Relaxed structures: ZrSi

A uniaxial stress strained ZrSi along [001]. Positive strain is tensile. The atoms and the rest of the lattice relaxed, so that the only stress is the imposed one.

ZrSi (Cmcm), relaxed in r2SCAN+D3(BJ):
{"group": "Cmcm", "cell": {"a": 3.752, "b": 9.9, "c": 3.738}, "sites": [["Si", "4c", 0, 0.4219, 0.75], ["Zr", "4c", 0, 0.1454, 0.75]]}

ZrSi (Cmcm), -1% uniaxial strain along [001], relaxed in r2SCAN:
{"group": "Cmcm", "cell": {"a": 3.792, "b": 9.955, "c": 3.718}, "sites": [["Si", "4c", 0, 0.4216, 0.75], ["Zr", "4c", 0, 0.1452, 0.75]]}

ZrSi (Cmcm), -1% uniaxial strain along [001], relaxed in PBEsol:
{"group": "Cmcm", "cell": {"a": 3.756, "b": 9.888, "c": 3.7}, "sites": [["Si", "4c", 0, 0.4209, 0.75], ["Zr", "4c", 0, 0.1453, 0.75]]}

ZrSi (Cmcm), -1% uniaxial strain along [001], relaxed in r2SCAN+D3(BJ):
{"group": "Cmcm", "cell": {"a": 3.771, "b": 9.909, "c": 3.7}, "sites": [["Si", "4c", 0, 0.4217, 0.75], ["Zr", "4c", 0, 0.1454, 0.75]]}

ZrSi (Cmcm), -1% uniaxial strain along [001], relaxed in HSE06:
{"group": "Cmcm", "cell": {"a": 3.779, "b": 9.92, "c": 3.708}, "sites": [["Si", "4c", 0, 0.4212, 0.75], ["Zr", "4c", 0, 0.1452, 0.75]]}

ZrSi (Cmcm), -1% uniaxial strain along [001], relaxed in HISS:
{"group": "Cmcm", "cell": {"a": 3.775, "b": 9.898, "c": 3.695}, "sites": [["Si", "4c", 0, 0.4217, 0.75], ["Zr", "4c", 0, 0.1454, 0.75]]}

ZrSi (Cmcm), -2% uniaxial strain along [001], relaxed in r2SCAN:
{"group": "Cmcm", "cell": {"a": 3.811, "b": 9.965, "c": 3.681}, "sites": [["Si", "4c", 0, 0.4213, 0.75], ["Zr", "4c", 0, 0.1453, 0.75]]}

ZrSi (Cmcm), -2% uniaxial strain along [001], relaxed in PBEsol:
{"group": "Cmcm", "cell": {"a": 3.776, "b": 9.897, "c": 3.663}, "sites": [["Si", "4c", 0, 0.4206, 0.75], ["Zr", "4c", 0, 0.1453, 0.75]]}

ZrSi (Cmcm), -2% uniaxial strain along [001], relaxed in r2SCAN+D3(BJ):
{"group": "Cmcm", "cell": {"a": 3.79, "b": 9.918, "c": 3.663}, "sites": [["Si", "4c", 0, 0.4214, 0.75], ["Zr", "4c", 0, 0.1455, 0.75]]}

ZrSi (Cmcm), -2% uniaxial strain along [001], relaxed in HSE06:
{"group": "Cmcm", "cell": {"a": 3.8, "b": 9.931, "c": 3.67}, "sites": [["Si", "4c", 0, 0.4209, 0.75], ["Zr", "4c", 0, 0.1454, 0.75]]}

ZrSi (Cmcm), -2% uniaxial strain along [001], relaxed in HISS:
{"group": "Cmcm", "cell": {"a": 3.795, "b": 9.909, "c": 3.657}, "sites": [["Si", "4c", 0, 0.4213, 0.75], ["Zr", "4c", 0, 0.1455, 0.75]]}

ZrSi (Cmcm), -3% uniaxial strain along [001], relaxed in r2SCAN:
{"group": "Cmcm", "cell": {"a": 3.831, "b": 9.974, "c": 3.643}, "sites": [["Si", "4c", 0, 0.4211, 0.75], ["Zr", "4c", 0, 0.1453, 0.75]]}

ZrSi (Cmcm), -3% uniaxial strain along [001], relaxed in PBEsol:
{"group": "Cmcm", "cell": {"a": 3.797, "b": 9.906, "c": 3.625}, "sites": [["Si", "4c", 0, 0.4203, 0.75], ["Zr", "4c", 0, 0.1453, 0.75]]}

ZrSi (Cmcm), -3% uniaxial strain along [001], relaxed in r2SCAN+D3(BJ):
{"group": "Cmcm", "cell": {"a": 3.809, "b": 9.927, "c": 3.625}, "sites": [["Si", "4c", 0, 0.4211, 0.75], ["Zr", "4c", 0, 0.1455, 0.75]]}

ZrSi (Cmcm), -3% uniaxial strain along [001], relaxed in HSE06:
{"group": "Cmcm", "cell": {"a": 3.82, "b": 9.941, "c": 3.633}, "sites": [["Si", "4c", 0, 0.4206, 0.75], ["Zr", "4c", 0, 0.1455, 0.75]]}

ZrSi (Cmcm), -3% uniaxial strain along [001], relaxed in HISS:
{"group": "Cmcm", "cell": {"a": 3.815, "b": 9.919, "c": 3.62}, "sites": [["Si", "4c", 0, 0.421, 0.75], ["Zr", "4c", 0, 0.1457, 0.75]]}

ZrSi (Cmcm), -3% uniaxial strain along [001], other dimensions held, relaxed in r2SCAN:
{"group": "Cmcm", "cell": {"a": 3.774, "b": 9.945, "c": 3.643}, "sites": [["Si", "4c", 0, 0.4215, 0.75], ["Zr", "4c", 0, 0.1458, 0.75]]}

ZrSi (Cmcm), -3% uniaxial strain along [001], other dimensions held, relaxed in PBEsol:
{"group": "Cmcm", "cell": {"a": 3.736, "b": 9.88, "c": 3.625}, "sites": [["Si", "4c", 0, 0.4208, 0.75], ["Zr", "4c", 0, 0.1458, 0.75]]}

ZrSi (Cmcm), -3% uniaxial strain along [001], other dimensions held, relaxed in r2SCAN+D3(BJ):
{"group": "Cmcm", "cell": {"a": 3.752, "b": 9.9, "c": 3.625}, "sites": [["Si", "4c", 0, 0.4216, 0.75], ["Zr", "4c", 0, 0.1459, 0.75]]}

ZrSi (Cmcm), -3% uniaxial strain along [001], other dimensions held, relaxed in HSE06:
{"group": "Cmcm", "cell": {"a": 3.759, "b": 9.91, "c": 3.633}, "sites": [["Si", "4c", 0, 0.4211, 0.75], ["Zr", "4c", 0, 0.1459, 0.75]]}

ZrSi (Cmcm), -3% uniaxial strain along [001], other dimensions held, relaxed in HISS:
{"group": "Cmcm", "cell": {"a": 3.755, "b": 9.888, "c": 3.62}, "sites": [["Si", "4c", 0, 0.4215, 0.75], ["Zr", "4c", 0, 0.146, 0.75]]}
